Crystal record: N4IBr3Cl4 (P-1)

This crystal was derived from NBrCl (P1) by replacing 25% of the Br by I in an ordered pattern.

Method
We optimised the atoms and lattice with plane-wave r2SCAN+D3(BJ), keeping the symmetry. For comparison we relaxed it with the hybrid HSE06+D3(BJ) and rVV10.

Computing times, on virtual CPUs of a shared Intel Xeon server
Method | k-points | One run
r2SCAN+D3(BJ) | 4×5×4 | 3.9 min on 1 CPU
rVV10 | 4×5×4 | 2.6 min on 1 CPU
HSE06+D3(BJ) | 2×2×2 | 90 s on 1 CPU
One run is the wall time to compute the 12-atom cell from scratch, at fixed geometry with those k-points, plus any analysis of its bands, orbitals and charges, which differs between methods. Semilocal runs correct the energies, forces and stresses of HSE06+D3(BJ) for a coarse k-mesh, and a single run's time leaves them out.

Spin-orbit coupling is left out of the properties listed below, though the crystal holds I. The formation energy's elemental references include the Br2 molecule and the I2 molecule. HSE06+D3(BJ): In tests on layered crystals, this functional made a layer's own lattice about 1% too small, and put the layers about 3% too close. The HSE06+D3(BJ) k-mesh is coarse, which can put its gap about 0.05 eV off.

Structure
Triclinic, P-1 (No. 2), with a = 7.561 Å, b = 7.594 Å, c = 7.839 Å, α = 94.0°, β = 114.0°, γ = 118.4°
N 2i (0.012, 0.076, 0.027), 2i (0.484, 0.422, 0.474)
Cl 2i (0.318, 0.683, 0.076), 2i (0.171, 0.826, 0.434)
I 1e (1/2, 1/2, 0)
Br 1b (0, 0, 1/2), 1d (1/2, 0, 0), 1g (0, 1/2, 1/2)

Properties
Property | r2SCAN+D3(BJ) | HSE06+D3(BJ) | rVV10
Band gap (eV) | 1.81 | 2.85 | 1.21
Formation energy (eV/atom) | −0.198 | −0.182 | −0.263
Volume per atom (Å³) | 28.51 | 28.65 | 27.62
Bulk modulus (GPa) | n/a | 6 | 9
Harmonic-mean electron mass (m_e) | n/a | 1.953 | 1.542

In r2SCAN+D3(BJ) the gap is indirect; the valence edge is mainly I p, Br p and Cl p; the conduction edge is mainly Br p and Cl p.

Stability
At 0 K, r2SCAN+D3(BJ) finds no imaginary vibration at the zone centre, though HSE06+D3(BJ) finds it unstable, with imaginary vibration at the zone centre (down to 121i cm⁻¹).